Relaxed structures: Ga2Al2AsSb3

In Ga2Al2AsSb3, every Al atom was replaced by B or In. Each began in the structure of Ga2Al2AsSb3, and the atoms and the lattice relaxed within its symmetry.

Ga2B2AsSb3 (Pm), relaxed in r2SCAN (VASP):
{"group": "Pm", "cell": {"a": 6.827, "b": 3.952, "c": 6.962, "beta": 109.13}, "sites": [["As", "1b", 0.1359, 0.5, 0.8989], ["B", "1a", 0.0097, 0, 0.9967], ["B", "1b", 0.4859, 0.5, 0.997], ["Ga", "1a", 0.5014, 0, 0.5039], ["Ga", "1b", 0.0085, 0.5, 0.5205], ["Sb", "1a", 0.1145, 0, 0.3445], ["Sb", "1a", 0.6282, 0, 0.8947], ["Sb", "1b", 0.6158, 0.5, 0.3438]]}

Ga2B2AsSb3 (Pm), relaxed in PBEsol (VASP):
{"group": "Pm", "cell": {"a": 6.754, "b": 3.921, "c": 6.96, "beta": 108.86}, "sites": [["As", "1b", 0.1355, 0.5, 0.901], ["B", "1a", 0.01, 0, 0.9952], ["B", "1b", 0.4853, 0.5, 0.9962], ["Ga", "1a", 0.5019, 0, 0.5059], ["Ga", "1b", 0.0104, 0.5, 0.5237], ["Sb", "1a", 0.1123, 0, 0.341], ["Sb", "1a", 0.629, 0, 0.896], ["Sb", "1b", 0.6157, 0.5, 0.341]]}

Ga2B2AsSb3 (Pm), relaxed in rev-vdW-DF2 (CP2K):
{"group": "Pm", "cell": {"a": 6.871, "b": 3.995, "c": 7.058, "beta": 109.05}, "sites": [["As", "1b", 0.1331, 0.5, 0.9008], ["B", "1a", 0.0066, 0, 0.9963], ["B", "1b", 0.483, 0.5, 0.9974], ["Ga", "1a", 0.5049, 0, 0.5044], ["Ga", "1b", 0.0142, 0.5, 0.5227], ["Sb", "1a", 0.115, 0, 0.3415], ["Sb", "1a", 0.6251, 0, 0.8952], ["Sb", "1b", 0.6181, 0.5, 0.3418]]}
